Relaxed structures from a DFT study of interstitial Au in SiO2 (P3221)

They can include metastable forms and reference structures, such as a clean host or a free molecule. Learned potentials proposed many of the starting structures, and made any amorphous part.

A periodic cell (AuO108Si54, charge -1), relaxed in r2SCAN:
163
Lattice="7.3794 -4.2605 -10.8317 0 8.521 -10.8317 7.3794 4.2605 10.8317" pbc="T T T"
O 5.84 5.036 -19.119
O 8.684 5.352 -17.433
O 5.711 3.649 -16.886
Si 6.246 2.268 -16.262
O 7.7 2.51 -15.611
O 7.706 6.038 -15.085
Si 6.239 6.261 -14.456
Si 11.107 6.275 -14.5
Si 8.687 1.979 -14.444
O 8.145 0.603 -13.824
O 5.731 4.869 -13.817
O 10.614 4.892 -13.83
O 11.076 7.443 -13.379
O 8.768 3.105 -13.284
O 6.292 7.366 -13.277
Si 4.768 4.271 -12.664
Si 9.699 4.259 -12.656
Si 7.24 -0.028 -12.631
O 6.28 1.15 -12.048
O 3.843 5.434 -12.044
O 8.768 5.406 -12.01
O 8.151 -0.586 -11.454
O 5.673 3.637 -11.487
O 10.647 3.649 -11.497
O 12.855 7.583 -11.495
O 8.179 7.921 -11.514
O 3.28 7.966 -11.545
Si 6.229 2.251 -10.87
Si 8.671 6.534 -10.858
Si 3.744 6.578 -10.9
O 7.692 2.519 -10.241
O 5.186 6.802 -10.208
O 10.103 6.768 -10.161
O 2.718 6.044 -9.767
O 5.248 1.749 -9.683
O 10.145 1.788 -9.68
O 12.483 5.775 -9.651
O 7.642 6.038 -9.719
O 7.858 -1.807 -9.271
Si 8.672 2.013 -9.055
Si 6.194 6.289 -9.062
Si 3.804 1.985 -9.012
Si 1.296 6.164 -9.032
Si 11.097 6.255 -8.997
Si 6.318 -2.053 -8.923
O 8.129 0.677 -8.376
O 5.67 4.902 -8.434
O 3.241 9.12 -8.38
O 8.19 9.143 -8.357
O 10.567 4.923 -8.293
O 11.324 7.458 -7.956
O 8.731 3.13 -7.887
O 1.337 7.342 -7.925
O 6.294 7.392 -7.885
O 3.902 3.076 -7.823
O 6.053 -0.953 -7.735
Si 2.263 8.498 -7.263
Si 7.187 0.071 -7.218
Si 9.649 4.232 -7.176
Si 4.786 4.285 -7.233
Si 7.225 8.526 -7.217
Si 12.225 8.593 -7.238
O 11.207 1.126 -6.58
O 6.378 1.308 -6.577
O 3.798 5.404 -6.622
O 8.696 5.372 -6.566
O 13.723 5.421 -6.607
O 6.288 9.66 -6.562
O 11.214 9.667 -6.581
O 8.129 -0.622 -6.093
O 5.776 3.793 -6.053
O 3.187 7.877 -6.078
O 3.232 -0.614 -6.049
O 10.593 3.602 -6.021
O 8.146 7.884 -6.046
O 0.751 3.616 -5.949
Si 8.658 -2.011 -5.477
Si 3.781 -1.99 -5.421
Si 1.319 2.222 -5.363
Si 11.154 2.221 -5.395
Si 6.32 2.41 -5.418
Si 3.742 6.507 -5.44
Si 8.681 6.501 -5.422
O 10.147 -1.803 -4.885
O 5.246 -1.765 -4.794
O 12.616 2.428 -4.753
O 7.786 2.632 -4.777
O 5.218 6.714 -4.812
O 10.152 6.724 -4.804
O 2.787 2.459 -4.75
O 5.333 1.896 -4.269
O 2.768 5.999 -4.257
O 7.702 5.961 -4.267
O 12.614 6.005 -4.28
O 10.163 10.274 -4.258
O 10.17 1.715 -4.215
O 5.225 10.324 -4.236
Si 6.236 6.205 -3.66
Si 13.621 1.935 -3.573
Si 3.858 1.985 -3.626
Si 8.71 2.017 -3.601
Si 11.161 6.25 -3.631
Si 8.726 10.608 -3.603
O 3.532 0.494 -3.108
O 8.103 0.645 -3.015
O 5.745 4.851 -2.959
O 10.643 4.877 -2.963
O 13.09 0.557 -2.905
O 8.191 9.259 -2.889
O 3.916 3.108 -2.471
O 13.675 3.093 -2.456
O 6.371 7.337 -2.532
O 11.21 7.392 -2.489
O 8.806 3.089 -2.399
Si 2.451 0.173 -1.916
Si 12.088 -0.066 -1.801
Si 7.208 0.014 -1.825
Si 4.803 4.244 -1.792
Si 9.744 4.241 -1.778
Si 7.264 8.468 -1.84
O 1.9 1.635 -1.572
O 6.282 1.146 -1.155
O 3.879 5.414 -1.171
O 6.16 9.439 -1.194
O 11.266 1.106 -1.073
O 8.805 5.37 -1.118
O 8.204 7.867 -0.674
O 5.728 3.649 -0.604
O 10.699 3.627 -0.636
Au 0.201 0.248 0.022
Si 1.299 2.224 -0.003
Si 6.23 2.25 0.028
Si 3.782 6.528 -0.007
Si 8.72 6.508 0.021
Si 6.065 10.491 -0.003
Si 11.221 2.265 0.057
O 2.817 2.501 0.617
O 7.712 2.465 0.635
O 12.66 2.548 0.696
O 5.234 6.771 0.655
O 10.168 6.778 0.676
O 7.528 10.646 0.669
O 5.255 1.746 1.21
O 10.183 1.785 1.205
O 7.697 6.028 1.174
Si 3.755 1.988 1.793
Si 8.709 2.002 1.817
Si 6.236 6.26 1.817
O 5.703 4.878 2.447
O 10.632 4.866 2.439
O 8.308 9.042 2.546
O 3.85 3.085 2.988
O 8.741 3.136 2.968
O 6.323 7.372 2.988
Si 4.768 4.244 3.607
Si 9.693 4.268 3.613
Si 7.274 8.488 3.662
O 8.767 5.427 4.243
O 5.722 3.655 4.774
Si 6.235 2.273 5.422
O 7.699 2.497 6.045
O 7.684 5.923 6.592
O 8.832 3.299 8.279

A periodic cell (AuO108Si54, atomic moments summing to 0.7 μB), relaxed in r2SCAN:
163
Lattice="7.3794 -4.2605 -10.8317 0 8.521 -10.8317 7.3794 4.2605 10.8317" pbc="T T T"
O 8.675 5.369 -17.456
O 5.706 3.64 -16.91
Si 6.222 2.259 -16.264
O 7.679 2.51 -15.624
O 7.679 6.007 -15.096
Si 8.665 1.978 -14.459
Si 6.22 6.24 -14.452
Si 11.093 6.238 -14.5
O 8.116 0.595 -13.849
O 5.703 4.852 -13.815
O 10.589 4.858 -13.837
O 11.088 7.394 -13.363
O 8.739 3.083 -13.28
O 6.281 7.352 -13.281
Si 9.674 4.237 -12.656
Si 4.744 4.253 -12.66
Si 7.217 -0.012 -12.648
O 6.264 1.144 -12.037
O 3.818 5.423 -12.044
O 8.746 5.388 -12.013
O 8.169 -0.558 -11.476
O 5.651 3.63 -11.476
O 10.622 3.626 -11.497
O 12.887 7.619 -11.482
O 3.253 7.939 -11.501
O 8.162 7.901 -11.505
Si 6.204 2.246 -10.856
Si 3.739 6.536 -10.876
Si 8.661 6.513 -10.856
Si 13.436 6.234 -10.83
O 7.665 2.497 -10.217
O 10.108 6.747 -10.184
O 5.181 6.762 -10.2
O 5.219 1.728 -9.682
O 10.122 1.757 -9.679
O 2.702 6.013 -9.748
O 7.646 6.019 -9.702
O 12.485 5.785 -9.637
O 7.796 -1.975 -9.368
Si 3.775 1.975 -9.011
Si 8.654 1.977 -9.047
Si 1.276 6.155 -9.026
Si 11.073 6.226 -9
Si 6.195 6.262 -9.049
Si 6.236 -2.092 -8.937
O 8.117 0.61 -8.4
O 5.677 4.874 -8.417
O 3.205 9.119 -8.411
O 8.173 9.118 -8.371
O 10.526 4.885 -8.323
O 13.157 9.247 -8.338
O 8.717 3.07 -7.855
O 1.311 7.359 -7.948
O 6.27 7.378 -7.883
O 11.275 7.416 -7.935
O 6.08 -0.996 -7.757
O 3.878 3.069 -7.825
Si 2.247 8.498 -7.269
Si 7.175 0.06 -7.209
Si 9.63 4.203 -7.176
Si 4.768 4.271 -7.227
Si 7.214 8.506 -7.222
Si 12.181 8.558 -7.242
O 11.198 1.116 -6.567
O 6.335 1.284 -6.596
O 8.678 5.34 -6.558
O 3.785 5.403 -6.629
O 13.686 5.396 -6.594
O 6.292 9.656 -6.57
O 11.204 9.659 -6.587
O 3.222 -0.625 -6.052
O 8.102 -0.628 -6.074
O 3.171 7.876 -6.092
O 8.132 7.863 -6.057
O 0.735 3.6 -5.965
O 10.595 3.598 -6.025
O 5.736 3.763 -6.035
Si 8.64 -2.022 -5.468
Si 3.759 -2.005 -5.419
Si 1.301 2.211 -5.37
Si 11.147 2.219 -5.388
Si 6.295 2.38 -5.422
Si 3.727 6.505 -5.447
Si 8.657 6.479 -5.421
O 10.125 -1.813 -4.87
O 5.221 -1.777 -4.784
O 2.774 2.445 -4.76
O 7.768 2.578 -4.801
O 5.197 6.72 -4.811
O 10.127 6.717 -4.803
O 12.611 2.424 -4.743
O 5.315 1.859 -4.26
O 2.747 5.997 -4.268
O 7.671 5.957 -4.26
O 12.593 6.016 -4.275
O 10.138 10.265 -4.255
O 10.166 1.718 -4.203
O 5.203 10.286 -4.25
Si 6.201 6.191 -3.655
Si 13.612 1.929 -3.568
Si 3.841 1.979 -3.635
Si 8.695 2.002 -3.604
Si 11.133 6.242 -3.63
Si 8.696 10.562 -3.596
O 3.476 0.502 -3.088
O 8.106 0.628 -3.003
O 5.684 4.824 -2.988
O 10.62 4.863 -2.971
O 13.092 0.549 -2.888
O 8.157 9.206 -2.905
O 6.327 7.303 -2.501
O 11.181 7.377 -2.479
O 8.808 11.754 -2.503
O 3.859 3.068 -2.443
O 8.757 3.097 -2.42
O 13.675 3.068 -2.425
Si 2.45 0.09 -1.906
Si 12.069 -0.081 -1.807
Si 7.202 -0.006 -1.822
Si 4.767 4.223 -1.798
Si 9.705 4.239 -1.794
Si 7.229 8.443 -1.834
O 1.776 1.502 -1.475
O 6.268 1.127 -1.158
O 3.84 5.383 -1.168
O 6.149 9.451 -1.194
O 11.232 1.083 -1.088
O 8.777 5.372 -1.127
O 10.656 3.608 -0.654
O 8.168 7.866 -0.655
O 5.71 3.631 -0.624
Au 0.153 0.261 -0.007
Si 6.225 2.241 0.015
Si 11.174 2.248 0.034
Si 1.334 2.306 -0.005
Si 3.757 6.505 -0.007
Si 8.692 6.5 0.024
O 2.815 2.534 0.635
O 7.7 2.459 0.633
O 12.633 2.527 0.657
O 5.21 6.749 0.652
O 10.14 6.769 0.676
O 7.531 10.712 0.654
O 5.243 1.74 1.198
O 10.168 1.771 1.205
O 7.674 6.01 1.178
Si 3.764 1.986 1.809
Si 8.69 1.982 1.817
Si 6.211 6.24 1.816
O 5.68 4.856 2.446
O 10.604 4.855 2.441
O 8.246 9.042 2.532
O 3.839 3.069 3.008
O 8.725 3.107 2.977
O 6.287 7.349 2.991
Si 4.76 4.236 3.622
Si 9.67 4.249 3.613
Si 7.233 8.47 3.661
O 8.74 5.398 4.253
O 5.713 3.646 4.787
Si 6.221 2.257 5.424
O 7.675 2.496 6.072
O 7.685 5.927 6.614

A periodic cell (AuO108Si54, charge +2, atomic moments summing to 0.9 μB), relaxed in r2SCAN:
163
Lattice="7.3794 -4.2605 -10.8317 0 8.521 -10.8317 7.3794 4.2605 10.8317" pbc="T T T"
O 8.686 5.412 -17.485
O 5.694 3.669 -16.9
Si 6.216 2.286 -16.253
O 7.687 2.528 -15.639
O 7.694 6.023 -15.095
Si 8.677 2.014 -14.471
Si 11.102 6.2 -14.514
Si 6.236 6.267 -14.446
O 8.124 0.62 -13.86
O 10.605 4.84 -13.825
O 5.7 4.884 -13.818
O 11.054 7.37 -13.368
O 8.732 3.098 -13.271
O 6.293 7.38 -13.275
Si 7.234 0.052 -12.65
Si 9.669 4.247 -12.638
Si 4.77 4.269 -12.649
O 6.288 1.16 -11.988
O 3.84 5.431 -12.014
O 8.752 5.415 -12.008
O 8.243 -0.506 -11.491
O 5.696 3.663 -11.473
O 10.62 3.659 -11.471
O 12.876 7.764 -11.481
O 3.356 7.944 -11.458
O 8.166 7.92 -11.48
Si 6.221 2.288 -10.822
Si 11.149 2.279 -10.824
Si 13.47 6.324 -10.779
Si 3.802 6.513 -10.823
Si 8.678 6.532 -10.843
O 7.684 2.522 -10.185
O 5.234 6.759 -10.155
O 10.15 6.774 -10.209
O 7.7 -2.495 -9.795
O 5.226 1.761 -9.663
O 10.15 1.783 -9.655
O 7.704 6.042 -9.653
O 2.697 6.059 -9.738
O 12.521 5.921 -9.586
Si 6.218 -2.257 -9.053
Si 3.765 2.005 -9.023
Si 8.685 2.007 -9.025
Si 1.262 6.249 -9.042
Si 6.25 6.27 -8.998
Si 11.053 6.25 -8.977
O 8.172 0.591 -8.434
O 5.714 4.878 -8.399
O 10.528 4.873 -8.36
O 8.16 9.149 -8.371
O 13.112 9.122 -8.43
O 3.217 9.151 -8.418
O 6.322 -1.139 -7.917
O 3.837 3.12 -7.856
O 1.316 7.42 -7.942
O 11.191 7.408 -7.865
O 8.724 3.071 -7.808
O 6.295 7.391 -7.834
Si 2.27 8.529 -7.256
Si 7.237 0.021 -7.245
Si 9.631 4.242 -7.175
Si 4.775 4.274 -7.235
Si 7.23 8.54 -7.196
Si 12.151 8.544 -7.237
O 6.3 1.167 -6.614
O 11.224 1.165 -6.553
O 3.82 5.413 -6.608
O 8.706 5.404 -6.563
O 13.646 5.427 -6.589
O 6.314 9.708 -6.552
O 11.249 9.73 -6.62
O 8.151 -0.61 -6.075
O 5.742 3.688 -6.083
O 3.191 7.9 -6.09
O 3.239 -0.575 -6.036
O 0.725 3.648 -6.008
O 10.604 3.656 -6.018
O 8.161 7.927 -6.026
Si 8.658 -2.012 -5.463
Si 6.284 2.308 -5.464
Si 3.787 -1.962 -5.427
Si 1.294 2.271 -5.394
Si 11.134 2.274 -5.386
Si 3.751 6.528 -5.441
Si 8.676 6.529 -5.406
O 10.153 -1.834 -4.883
O 5.244 -1.733 -4.782
O 2.759 2.523 -4.763
O 7.754 2.505 -4.835
O 5.213 6.77 -4.804
O 10.142 6.767 -4.78
O 12.596 2.494 -4.717
O 5.293 1.857 -4.273
O 2.76 6.027 -4.266
O 10.175 1.749 -4.195
O 7.681 6.009 -4.248
O 12.609 6.041 -4.246
O 5.235 10.312 -4.214
O 10.166 10.312 -4.247
Si 3.838 2.079 -3.652
Si 8.688 2.008 -3.612
Si 13.612 2.01 -3.582
Si 6.212 6.249 -3.644
Si 11.142 6.271 -3.612
Si 8.722 10.564 -3.591
O 3.412 0.641 -3.03
O 8.15 0.628 -2.981
O 5.684 4.878 -2.982
O 10.623 4.884 -2.971
O 13.071 0.604 -2.854
O 8.174 9.242 -2.868
O 8.735 3.134 -2.452
O 6.305 7.377 -2.492
O 3.827 3.128 -2.424
O 13.729 3.064 -2.361
O 11.202 7.39 -2.446
O 8.851 11.759 -2.445
Si 2.557 0.03 -1.855
Si 11.917 -0.022 -1.855
Si 7.223 0.013 -1.809
Si 4.774 4.281 -1.792
Si 9.67 4.282 -1.814
Si 7.22 8.491 -1.803
O 6.291 1.16 -1.161
O 1.616 1.275 -1.159
O 3.829 5.417 -1.154
O 8.741 5.422 -1.16
O 6.183 9.572 -1.165
O 11.095 1.129 -1.14
O 5.704 3.657 -0.627
O 10.614 3.655 -0.65
O 8.134 7.91 -0.612
Si 6.252 2.279 0.005
Si 11.102 2.284 0.015
Si 8.683 6.525 0.019
Si 1.449 2.466 0.052
O 12.621 2.437 0.567
O 7.714 2.517 0.641
O 5.234 6.767 0.644
O 10.147 6.774 0.642
O 7.56 10.974 0.621
O 2.85 2.65 0.748
O 5.266 1.765 1.188
O 10.162 1.794 1.222
O 7.69 6.025 1.191
Si 8.681 2.018 1.837
Si 6.224 6.258 1.818
Si 3.844 2.015 1.885
O 10.611 4.882 2.445
O 5.702 4.874 2.464
O 8.137 9.138 2.456
O 8.736 3.128 3.008
O 6.271 7.376 2.986
O 3.901 3.076 3.089
Si 9.678 4.284 3.621
Si 7.197 8.523 3.632
Si 4.802 4.283 3.666
O 8.74 5.428 4.265
O 5.739 3.709 4.855
Si 6.242 2.297 5.45
O 7.686 2.554 6.125
O 7.691 5.99 6.628
Au 7.211 4.581 9.932

A periodic cell (AuO48Si24, charge +1), relaxed in r2SCAN:
73
Lattice="-4.9196 -8.521 0 -9.8392 0 0 0 0 -10.8317" pbc="T T T"
Si -8.527 -6.26 -10.817
Si -3.469 -5.925 -10.772
Si -1.437 -2.233 -10.78
Au -9.302 -0.164 -10.707
O -7.059 -5.999 -10.2
O -11.854 -5.816 -10.127
O -4.77 -1.749 -10.048
O -7.299 -2.453 -9.876
O -9.906 -1.929 -9.879
O -2.429 -2.873 -9.716
O -9.497 -6.805 -9.643
O -4.549 -6.312 -9.624
Si -10.934 -6.515 -8.976
Si -6.057 -6.389 -9.003
Si -3.738 -2.313 -8.95
Si -8.591 -2.359 -8.94
O -11.627 -7.886 -8.476
O -6.4 -7.874 -8.454
O -8.946 -3.781 -8.314
O -4.32 -3.595 -8.201
O -3.369 -1.125 -7.939
O -6.168 -5.372 -7.762
O -8.462 -1.198 -7.832
O -10.804 -5.52 -7.715
Si -7.352 -8.509 -7.291
Si -12.48 -8.504 -7.242
Si -9.881 -4.346 -7.111
Si -5.234 -4.26 -7.06
O -13.424 -7.371 -6.591
O -8.277 -7.356 -6.645
O -10.811 -3.155 -6.556
O -6.19 -3.129 -6.434
O -1.508 -0.617 -6.128
O -6.562 -0.547 -6.109
O -8.915 -4.898 -5.946
O -4.278 -4.916 -5.941
Si -13.453 -6.278 -5.391
Si -8.397 -6.33 -5.403
Si -10.879 -1.992 -5.433
Si -6.051 -1.899 -5.394
O -4.511 -1.709 -4.957
O -11.948 -5.977 -4.876
O -9.425 -1.764 -4.776
O -6.981 -6.166 -4.654
O -9.486 -6.871 -4.34
O -2.076 -2.431 -4.273
O -4.496 -6.845 -4.15
O -6.936 -2.253 -4.091
Si -10.915 -6.461 -3.732
Si -3.574 -2.193 -3.732
Si -8.447 -2.131 -3.551
Si -5.952 -6.603 -3.489
O -4.156 -3.562 -3.109
O -11.502 -7.771 -3.014
O -8.887 -3.51 -2.848
O -6.424 -7.957 -2.73
O -10.78 -5.321 -2.603
O -3.588 -1.063 -2.574
O -5.871 -5.422 -2.384
O -8.482 -0.936 -2.449
Si -5.002 -4.164 -1.881
Si -12.357 -8.393 -1.836
Si -9.898 -4.232 -1.827
Si -2.661 -0.032 -1.766
O -8.47 -7.352 -1.174
O -10.924 -3.155 -1.195
O -5.968 -3.067 -1.204
O -13.25 -7.197 -1.045
O -3.929 -4.636 -0.75
O -6.475 -0.536 -0.728
O -9.073 -4.876 -0.603
O -1.998 -0.824 -0.5
Si -6.124 -1.96 -0.044

A periodic cell (AuO48Si24, charge -1), relaxed in r2SCAN:
73
Lattice="-4.9196 -8.521 0 -9.8392 0 0 0 0 -10.8317" pbc="T T T"
Si -13.393 -6.202 -10.821
Si -1.401 -2.418 -10.816
Au -14.366 -8.316 -10.695
Si -8.435 -6.311 -10.747
O -11.874 -5.962 -10.18
O -4.732 -1.735 -10.167
O -6.977 -6.033 -10.127
O -9.823 -2.127 -10.077
O -7.223 -2.46 -9.837
O -2.435 -2.91 -9.696
O -9.455 -6.782 -9.59
O -4.402 -5.93 -9.294
Si -10.952 -6.531 -9.013
Si -8.599 -2.36 -9.025
Si -3.748 -2.264 -9.007
Si -5.911 -6.32 -8.929
O -11.52 -7.923 -8.404
O -6.219 -7.823 -8.352
O -8.923 -3.749 -8.283
O -4.453 -3.343 -8.078
O -3.297 -1.013 -8.106
O -8.509 -1.183 -7.916
O -10.848 -5.474 -7.78
O -6.253 -5.321 -7.683
Si -7.298 -8.468 -7.343
Si -7.565 -0.026 -7.274
Si -9.915 -4.329 -7.147
Si -5.269 -4.236 -7.026
O -8.248 -7.301 -6.777
O -13.404 -7.416 -6.587
O -10.847 -3.144 -6.564
O -6.275 -3.253 -6.246
O -6.624 -0.658 -6.122
O -1.613 -0.641 -6.096
O -4.207 -4.923 -6.011
O -9.012 -4.916 -5.945
Si -8.452 -6.36 -5.49
Si -13.465 -6.305 -5.409
Si -10.949 -2.011 -5.416
Si -6.135 -1.956 -5.309
O -4.589 -1.782 -4.885
O -11.994 -6.052 -4.796
O -7.086 -6.172 -4.667
O -9.51 -1.769 -4.737
O -9.549 -7.077 -4.569
O -2.145 -2.485 -4.271
O -4.608 -6.854 -4.246
O -7.037 -2.25 -4.016
Si -10.893 -6.675 -3.773
Si -3.63 -2.259 -3.676
Si -6.03 -6.611 -3.527
Si -8.539 -2.065 -3.475
O -11.386 -8.06 -3.143
O -4.156 -3.628 -3.02
O -6.49 -7.988 -2.805
O -8.969 -3.43 -2.751
O -10.491 -5.54 -2.709
O -3.617 -1.094 -2.558
O -8.583 -0.826 -2.451
O -5.971 -5.422 -2.443
Si -12.398 -8.28 -1.86
Si -9.874 -4.377 -1.819
Si -5.056 -4.242 -1.81
Si -2.621 -0.116 -1.759
O -12.796 -6.747 -1.551
O -11.054 -3.482 -1.167
O -6.021 -3.069 -1.241
O -8.372 -7.468 -1.044
O -6.558 -0.532 -0.745
O -8.96 -4.956 -0.622
O -4.146 -4.777 -0.621
O -1.893 -1.018 -0.627
Si -6.141 -1.939 -0.096

A periodic cell (AuO108Si54, charge -1), relaxed in r2SCAN:
163
Lattice="7.3794 -4.2605 -10.8317 0 8.521 -10.8317 7.3794 4.2605 10.8317" pbc="T T T"
O 5.814 5.027 -19.158
O 8.665 5.34 -17.437
O 5.721 3.651 -16.918
Si 6.233 2.269 -16.275
O 7.676 2.515 -15.605
O 7.706 6.021 -15.075
Si 6.235 6.254 -14.458
Si 11.097 6.273 -14.501
Si 8.667 1.981 -14.444
O 8.125 0.607 -13.824
O 5.724 4.866 -13.814
O 10.604 4.896 -13.819
O 11.077 7.448 -13.386
O 8.756 3.106 -13.285
O 6.283 7.374 -13.294
Si 9.679 4.262 -12.652
Si 7.219 -0.021 -12.631
Si 4.773 4.279 -12.649
O 6.268 1.165 -12.047
O 3.849 5.447 -12.041
O 8.74 5.409 -12.016
O 3.302 7.98 -11.566
O 8.121 -0.599 -11.459
O 5.685 3.659 -11.469
O 10.616 3.653 -11.483
O 12.848 7.638 -11.477
O 8.16 7.921 -11.517
Si 6.218 2.26 -10.864
Si 13.428 6.265 -10.864
Si 8.646 6.532 -10.86
Si 3.739 6.594 -10.902
Si 11.129 2.277 -10.808
O 7.676 2.515 -10.223
O 5.169 6.823 -10.186
O 10.078 6.76 -10.16
O 2.701 6.049 -9.782
O 5.222 1.755 -9.691
O 12.46 5.764 -9.703
O 7.619 6.035 -9.721
O 10.123 1.804 -9.636
O 7.806 -1.788 -9.3
Si 6.178 6.287 -9.053
Si 3.779 1.992 -9.019
Si 8.644 2.022 -9.024
Si 1.289 6.149 -9.027
Si 11.087 6.229 -9.019
Si 6.276 -2.044 -8.934
O 5.647 4.896 -8.44
O 3.218 9.118 -8.384
O 8.093 0.691 -8.34
O 10.578 4.879 -8.328
O 8.177 9.13 -8.347
O 11.328 7.42 -7.961
O 8.69 3.149 -7.86
O 1.334 7.305 -7.896
O 6.288 7.373 -7.859
O 3.881 3.073 -7.819
O 6.012 -0.955 -7.74
Si 2.25 8.487 -7.262
Si 12.215 8.579 -7.264
Si 7.144 0.062 -7.199
Si 9.648 4.241 -7.185
Si 4.77 4.281 -7.233
Si 7.208 8.523 -7.204
O 11.188 1.126 -6.577
O 3.787 5.402 -6.618
O 8.747 5.438 -6.601
O 13.72 5.413 -6.612
O 6.267 9.667 -6.571
O 11.208 9.653 -6.601
O 6.319 1.274 -6.532
O 3.251 -0.619 -6.076
O 8.092 -0.647 -6.09
O 5.766 3.783 -6.062
O 3.18 7.879 -6.076
O 0.754 3.615 -5.952
O 10.583 3.61 -6.025
O 8.115 7.907 -6.012
Si 8.644 -2.028 -5.476
Si 3.783 -2 -5.442
Si 1.318 2.224 -5.357
Si 11.143 2.227 -5.397
Si 6.3 2.409 -5.403
Si 3.726 6.506 -5.437
Si 8.664 6.516 -5.412
O 10.134 -1.812 -4.89
O 5.25 -1.788 -4.811
O 12.609 2.427 -4.764
O 7.781 2.623 -4.793
O 5.193 6.723 -4.799
O 2.786 2.471 -4.747
O 10.107 6.759 -4.743
O 7.659 5.912 -4.308
O 2.744 5.995 -4.262
O 12.581 6.02 -4.307
O 10.159 10.284 -4.278
O 10.163 1.73 -4.209
O 5.329 1.941 -4.221
O 5.211 10.317 -4.24
Si 6.218 6.205 -3.659
Si 13.611 1.946 -3.576
Si 3.84 2.007 -3.603
Si 8.699 2.028 -3.603
Si 11.148 6.259 -3.611
Si 8.727 10.609 -3.614
O 3.51 0.514 -3.102
O 8.096 0.659 -3.008
O 13.092 0.572 -2.894
O 5.708 4.872 -2.935
O 10.649 4.876 -2.949
O 8.223 9.251 -2.895
O 6.394 7.353 -2.553
O 13.647 3.108 -2.461
O 11.224 7.385 -2.457
O 3.877 3.126 -2.444
O 8.78 3.114 -2.411
Si 2.425 0.177 -1.913
Si 7.265 8.493 -1.852
Si 12.075 -0.05 -1.802
Si 7.194 0.02 -1.828
Si 4.774 4.255 -1.765
Si 9.722 4.257 -1.777
O 1.846 1.64 -1.589
O 6.166 9.502 -1.25
O 6.264 1.147 -1.153
O 11.226 1.123 -1.104
O 3.845 5.413 -1.131
O 8.788 5.405 -1.14
O 8.165 7.895 -0.652
O 5.714 3.649 -0.594
O 10.646 3.633 -0.614
Si 1.288 2.219 -0.005
Si 6.212 2.247 0.033
Si 11.186 2.261 0.047
Si 8.691 6.527 0.018
Au 0.437 0.127 0.187
O 2.8 2.519 0.619
O 7.693 2.456 0.647
O 12.639 2.531 0.663
O 5.207 6.789 0.674
O 10.138 6.794 0.677
O 7.501 10.629 0.686
O 5.234 1.741 1.213
O 10.167 1.766 1.206
O 7.669 6.021 1.162
Si 3.734 1.987 1.793
Si 8.695 1.989 1.824
Si 6.215 6.258 1.82
O 5.678 4.873 2.444
O 10.602 4.87 2.42
O 8.302 9.018 2.534
O 3.83 3.08 2.994
O 8.733 3.124 2.975
O 6.316 7.356 3.003
Si 4.748 4.242 3.61
Si 9.688 4.262 3.606
Si 7.27 8.478 3.66
O 8.769 5.415 4.259
O 5.707 3.658 4.776
Si 6.22 2.274 5.421
O 7.686 2.489 6.044
O 7.677 5.936 6.598
O 8.823 3.299 8.269

A periodic cell (AuO48Si24, charge -1), relaxed in r2SCAN:
73
Lattice="-4.9196 -8.521 0 -9.8392 0 0 0 0 -10.8317" pbc="T T T"
Si -8.781 -6.671 -10.787
Au -7.25 -3.868 -10.772
Si -6.036 -1.922 -10.798
Si -10.931 -2.036 -10.698
O -7.366 -6.363 -10.071
O -12.135 -6.036 -10.109
O -9.495 -1.694 -10.072
O -4.526 -1.711 -10.13
O -4.784 -6.753 -9.801
O -9.816 -7.176 -9.676
O -2.106 -2.517 -9.541
O -6.871 -1.533 -9.286
Si -6.169 -6.627 -9.012
Si -11.099 -6.495 -8.966
Si -3.602 -2.271 -8.963
Si -8.364 -1.965 -8.923
O -4.163 -3.67 -8.362
O -6.521 -8.013 -8.278
O -8.639 -3.44 -8.265
O -10.602 -5.184 -8.184
O -11.733 -7.511 -7.921
O -6.074 -5.448 -7.905
O -3.496 -1.221 -7.722
O -8.726 -0.927 -7.708
Si -9.736 -4.149 -7.329
Si -5.153 -4.287 -7.248
Si -2.56 -0.065 -7.112
Si -12.631 -8.448 -6.974
O -10.737 -3.034 -6.737
O -6.103 -3.165 -6.587
O -8.395 -7.398 -6.513
O -13.632 -7.474 -6.177
O -8.997 -4.884 -6.09
O -4.239 -4.889 -6.06
O -6.703 -0.687 -5.959
O -1.631 -0.634 -5.922
Si -10.9 -2.071 -5.46
Si -8.512 -6.247 -5.386
Si -6.12 -2.076 -5.39
Si -3.703 -6.168 -5.252
O -12.008 -5.922 -4.824
O -4.624 -1.869 -4.819
O -7.087 -5.999 -4.676
O -9.513 -1.882 -4.67
O -2.129 -2.765 -4.486
O -9.573 -6.705 -4.257
O -7.065 -2.625 -4.194
O -4.605 -6.496 -3.966
Si -3.524 -2.415 -3.759
Si -11.052 -6.483 -3.648
Si -8.499 -2.357 -3.502
Si -6.106 -6.321 -3.427
O -11.614 -7.872 -3.072
O -3.97 -3.819 -3.115
O -9.025 -3.73 -2.816
O -6.532 -7.703 -2.731
O -3.22 -1.235 -2.709
O -11.023 -5.387 -2.463
O -6.118 -5.094 -2.378
O -8.434 -1.183 -2.403
Si -12.435 -8.505 -1.815
Si -4.972 -4.047 -1.84
Si -2.546 -0.112 -1.806
Si -10.027 -4.37 -1.716
O -5.37 -2.544 -1.472
O -8.621 -7.712 -1.157
O -13.407 -7.357 -1.205
O -10.846 -3.208 -0.982
O -4.127 -4.827 -0.684
O -6.517 -0.494 -0.689
O -9.263 -5.258 -0.59
O -1.651 -0.719 -0.614
Si -3.695 -6.239 -0.049
